Relaxed structures: YNbCS

Hydrostatic pressure was applied to YNbCS. The atoms and the lattice relaxed at each pressure.

YNbCS (R3m), at 1.5 GPa, relaxed in r2SCAN (VASP):
{"group": "R3m", "cell": {"a": 3.446, "c": 18.391}, "sites": [["C", "3a", 0, 0, 0.49], ["Nb", "3a", 0, 0, 0.7673], ["S", "3a", 0, 0, 0.0088], ["Y", "3a", 0, 0, 0.2339]]}

YNbCS (R3m), at 1.5 GPa, relaxed in PBEsol (GPAW):
{"group": "R3m", "cell": {"a": 3.4, "c": 18.22}, "sites": [["C", "3a", 0, 0, 0.5096], ["Nb", "3a", 0, 0, 0.2335], ["S", "3a", 0, 0, 0.991], ["Y", "3a", 0, 0, 0.766]]}

YNbCS (R3m), at 3 GPa, relaxed in r2SCAN (VASP):
{"group": "R3m", "cell": {"a": 3.435, "c": 18.332}, "sites": [["C", "3a", 0, 0, 0.5099], ["Nb", "3a", 0, 0, 0.2328], ["S", "3a", 0, 0, 0.9913], ["Y", "3a", 0, 0, 0.766]]}

YNbCS (R3m), at 3 GPa, relaxed in PBEsol (GPAW):
{"group": "R3m", "cell": {"a": 3.39, "c": 18.164}, "sites": [["C", "3a", 0, 0, 0.4905], ["Nb", "3a", 0, 0, 0.7663], ["S", "3a", 0, 0, 0.0089], ["Y", "3a", 0, 0, 0.2342]]}

YNbCS (R3m), at 6 GPa, relaxed in r2SCAN (VASP):
{"group": "R3m", "cell": {"a": 3.415, "c": 18.222}, "sites": [["C", "3a", 0, 0, 0.4903], ["Nb", "3a", 0, 0, 0.7669], ["S", "3a", 0, 0, 0.0086], ["Y", "3a", 0, 0, 0.2343]]}

YNbCS (R3m), at 6 GPa, relaxed in PBEsol (GPAW):
{"group": "R3m", "cell": {"a": 3.371, "c": 18.06}, "sites": [["C", "3a", 0, 0, 0.4907], ["Nb", "3a", 0, 0, 0.766], ["S", "3a", 0, 0, 0.0088], ["Y", "3a", 0, 0, 0.2345]]}
